Relaxed structures: FePtNi4

Biaxial strain was applied to FePtNi4 in the (0001) plane. Positive strain is tensile. The atoms and the rest of the lattice relaxed, so that the only stress is the imposed one.

FePtNi4 (P3m1), -1% biaxial strain in the (0001) plane, spin-polarized, relaxed in PBEsol (VASP):
{"group": "P3m1", "cell": {"a": 2.535, "c": 12.326}, "sites": [["Fe", "1a", 0, 0, 0.2567], ["Ni", "1a", 0, 0, 0.5776], ["Ni", "1c", "2/3", "1/3", 0.0976], ["Ni", "1c", "2/3", "1/3", 0.4166], ["Ni", "1c", "2/3", "1/3", 0.7356], ["Pt", "1a", 0, 0, 0.916]]}

FePtNi4 (P3m1), -0.5% biaxial strain in the (0001) plane, spin-polarized, relaxed in PBEsol (VASP):
{"group": "P3m1", "cell": {"a": 2.548, "c": 12.282}, "sites": [["Fe", "1a", 0, 0, 0.2566], ["Ni", "1a", 0, 0, 0.5776], ["Ni", "1c", "2/3", "1/3", 0.0975], ["Ni", "1c", "2/3", "1/3", 0.4168], ["Ni", "1c", "2/3", "1/3", 0.7356], ["Pt", "1a", 0, 0, 0.9159]]}

FePtNi4 (P3m1), +0.5% biaxial strain in the (0001) plane, spin-polarized, relaxed in PBEsol (VASP):
{"group": "P3m1", "cell": {"a": 2.573, "c": 12.188}, "sites": [["Fe", "1a", 0, 0, 0.2566], ["Ni", "1a", 0, 0, 0.5778], ["Ni", "1c", "2/3", "1/3", 0.0972], ["Ni", "1c", "2/3", "1/3", 0.417], ["Ni", "1c", "2/3", "1/3", 0.7356], ["Pt", "1a", 0, 0, 0.9158]]}

FePtNi4 (P3m1), +1% biaxial strain in the (0001) plane, spin-polarized, relaxed in PBEsol (VASP):
{"group": "P3m1", "cell": {"a": 2.586, "c": 12.141}, "sites": [["Fe", "1a", 0, 0, 0.2566], ["Ni", "1a", 0, 0, 0.5779], ["Ni", "1c", "2/3", "1/3", 0.0971], ["Ni", "1c", "2/3", "1/3", 0.4171], ["Ni", "1c", "2/3", "1/3", 0.7356], ["Pt", "1a", 0, 0, 0.9157]]}

FePtNi4 (P3m1), +1% biaxial strain in the (0001) plane, other dimensions held, spin-polarized, relaxed in PBEsol (VASP):
{"group": "P3m1", "cell": {"a": 2.586, "c": 12.236}, "sites": [["Fe", "1a", 0, 0, 0.2565], ["Ni", "1a", 0, 0, 0.5779], ["Ni", "1c", "2/3", "1/3", 0.0971], ["Ni", "1c", "2/3", "1/3", 0.417], ["Ni", "1c", "2/3", "1/3", 0.7357], ["Pt", "1a", 0, 0, 0.9157]]}
